Ta4V3W (P4/mmm)

Ta4V3W was built from Ta4Nb3W (P4/mmm) by replacing Nb by V.

VASP relaxed the cell in r2SCAN, with PBE PAW potentials (V_sv, Ta_pv, W_sv), a 500 eV cutoff, Gaussian smearing of 0.1 eV. That geometry also served for RPA@r2SCAN (VASP). A copy was also relaxed with PBEsol (VASP) and the machine-learned potential PET-OMAD-S.

Computing times, on virtual CPUs of a shared Intel Xeon server
Method | k-points | One run
r2SCAN (VASP) | 12×12×3 | not given
r2SCAN (GPAW) | 12×12×3 | 3.9 min on 8 CPUs
PBEsol (VASP) | 12×12×3 | not given
r2SCAN-L (VASP) | 12×12×3 | not given
RPA@r2SCAN (VASP) | n/a | not given
PET-OMAD-S | n/a | under 1 s on 1 CPU
PBEsol+DMFT (w2dynamics) | 12×12×4 | not given
One run is the wall time to compute the 8-atom cell from scratch, at fixed geometry with those k-points, plus any analysis of its bands, orbitals and charges, which differs between methods. The RPA's time for a cell covers about twenty starts of its program, on the primitive cell and several k-meshes, which count as one run. DMFT's k-points and times are for primitive cells, which can have fewer atoms, and one run covers its bands and all the iterations of its loop.

The RPA's numerical error is about 5 meV per atom in a crystal with a clear gap and 15 in one without, or at times three times that, so it doesn't resolve smaller differences. The density of states is a broadened average over interpolated bands, and can be 20% or more from the value at the Fermi level itself.

data_Ta4V3W
_symmetry_space_group_name_H-M 'P4/mmm'
_symmetry_Int_Tables_number 123
_cell_length_a 3.183
_cell_length_b 3.183
_cell_length_c 12.677
_cell_angle_alpha 90
_cell_angle_beta 90
_cell_angle_gamma 90
loop_
_atom_site_label
_atom_site_fract_x
_atom_site_fract_y
_atom_site_fract_z
V1 0.5 0.5 0
V2 0.5 0.5 0.2462
Ta1 0 0 0.1232
Ta2 0 0 0.3715
W1 0.5 0.5 0.5

Formation energy (eV/atom): r2SCAN gives 0.000, PBEsol gives 0.001, RPA@r2SCAN gives 0.009, PET-OMAD-S gives −0.002
Volume per atom (Å³): r2SCAN gives 16.06, PBEsol gives 15.69, PET-OMAD-S gives 15.66
Bulk modulus (GPa): PET-OMAD-S gives 182
Density of states at E_F (states/eV per atom): r2SCAN gives 1.41, PBEsol gives 1.43

It has no band gap in r2SCAN, and the states at the Fermi level are mainly V d and Ta d. Dynamical mean-field theory (PBEsol+DMFT in w2dynamics; U = 4.9 eV and J = 0.64 eV on V d) describes the paramagnet at 600 K. Such results depend on U and J. The paramagnet is a Fermi liquid. It has a mass enhancement of 1.3 and no large unscreened d moment.

At 0 K, PET-OMAD-S finds no imaginary vibration in a supercell of 32 atoms.